Relaxed structures: InSnSb

Films of InSnSb with (11-20) faces were cut to different thicknesses. Each has the bulk's composition, and bare surfaces. The in-plane lattice was held at the bulk's, and all atoms relaxed.

The (11-20) surface of InSnSb (P3m1), 4.3 Å film, relaxed in r2SCAN:
6
Lattice="5.4411 0 0 0 7.5113 0 0 0 15.1463" pbc="T T F"
Sn 3.135 1.256 6.252
Sb 2.029 5.947 6.346
In 0.131 0.307 7.448
In 0.131 4.063 7.698
Sb 2.029 2.192 8.8
Sn 3.135 5.012 8.895

The (11-20) surface of InSnSb (P3m1), 4.3 Å film, relaxed in PBEsol:
6
Lattice="5.3532 0 0 0 7.4332 0 0 0 15.1463" pbc="T T F"
Sb 1.948 5.968 6.197
Sn 3.142 1.32 6.511
In 0.121 3.862 7.375
In 0.121 0.145 7.771
Sn 3.142 5.036 8.635
Sb 1.948 2.252 8.949

The (11-20) surface of InSnSb (P3m1), 6.4 Å film, relaxed in r2SCAN:
9
Lattice="5.4411 0 0 0 7.5113 0 0 0 17.2925" pbc="T T F"
Sb 1.844 6.306 6.362
In 5.261 3.966 6.619
Sn 3.645 1.081 6.946
Sb 1.793 2.528 8.646
Sn 3.209 5.154 8.646
In 0.267 7.168 8.646
Sn 3.645 1.081 10.347
In 5.261 3.966 10.674
Sb 1.844 6.306 10.93

The (11-20) surface of InSnSb (P3m1), 6.4 Å film, relaxed in PBEsol:
9
Lattice="5.3532 0 0 0 7.4332 0 0 0 17.2925" pbc="T T F"
Sb 1.82 6.235 6.32
In 5.146 3.947 6.66
Sn 3.629 1.077 6.973
Sb 1.714 2.482 8.646
Sn 3.134 5.123 8.646
In 0.298 7.044 8.646
Sn 3.629 1.077 10.319
In 5.146 3.947 10.633
Sb 1.82 6.235 10.973

The (11-20) surface of InSnSb (P3m1), 8.6 Å film, relaxed in r2SCAN:
12
Lattice="5.4411 0 0 0 7.5113 0 0 0 19.4388" pbc="T T F"
Sb 1.882 6.242 6.068
In 0.068 3.831 6.629
Sn 3.364 1.182 6.736
In 0.163 7.353 8.191
Sn 3.307 5.163 8.347
Sb 1.807 2.519 8.837
Sb 1.807 6.275 10.602
Sn 3.307 1.407 11.092
In 0.163 3.598 11.248
Sn 3.364 4.937 12.703
In 0.068 0.075 12.81
Sb 1.882 2.486 13.371

The (11-20) surface of InSnSb (P3m1), 8.6 Å film, relaxed in PBEsol:
12
Lattice="5.3532 0 0 0 7.4332 0 0 0 19.4388" pbc="T T F"
Sb 1.851 6.163 6.027
In 0.113 3.748 6.635
Sn 3.261 1.211 6.742
In 0.164 7.308 8.16
Sn 3.274 5.09 8.313
Sb 1.757 2.497 8.903
Sb 1.757 6.214 10.536
Sn 3.274 1.374 11.126
In 0.164 3.591 11.278
Sn 3.261 4.927 12.697
In 0.113 0.031 12.804
Sb 1.851 2.446 13.412

The (11-20) surface of InSnSb (P3m1), 10.7 Å film, relaxed in r2SCAN:
15
Lattice="5.4411 0 0 0 7.5113 0 0 0 21.585" pbc="T T F"
Sb 1.876 6.242 6.313
In 5.333 3.856 6.593
Sn 3.561 1.11 6.767
In 0.172 7.35 8.452
Sb 1.825 2.524 8.598
Sn 3.338 5.143 8.559
Sn 3.425 1.292 10.793
In 5.42 3.775 10.793
Sb 1.747 6.331 10.793
Sb 1.825 2.524 12.987
Sn 3.338 5.143 13.026
In 0.172 7.35 13.133
Sn 3.561 1.11 14.818
In 5.333 3.856 14.992
Sb 1.876 6.242 15.272

The (11-20) surface of InSnSb (P3m1), 10.7 Å film, relaxed in PBEsol:
15
Lattice="5.3532 0 0 0 7.4332 0 0 0 21.585" pbc="T T F"
Sb 1.81 6.167 6.32
In 5.268 3.786 6.686
Sn 3.492 1.125 6.807
In 0.168 7.283 8.476
Sn 3.291 5.103 8.571
Sb 1.787 2.485 8.695
Sn 3.507 1.213 10.793
In 5.263 3.798 10.793
Sb 1.711 6.273 10.793
Sb 1.787 2.485 12.89
Sn 3.291 5.103 13.014
In 0.168 7.283 13.109
Sn 3.492 1.125 14.778
In 5.268 3.786 14.899
Sb 1.81 6.167 15.265
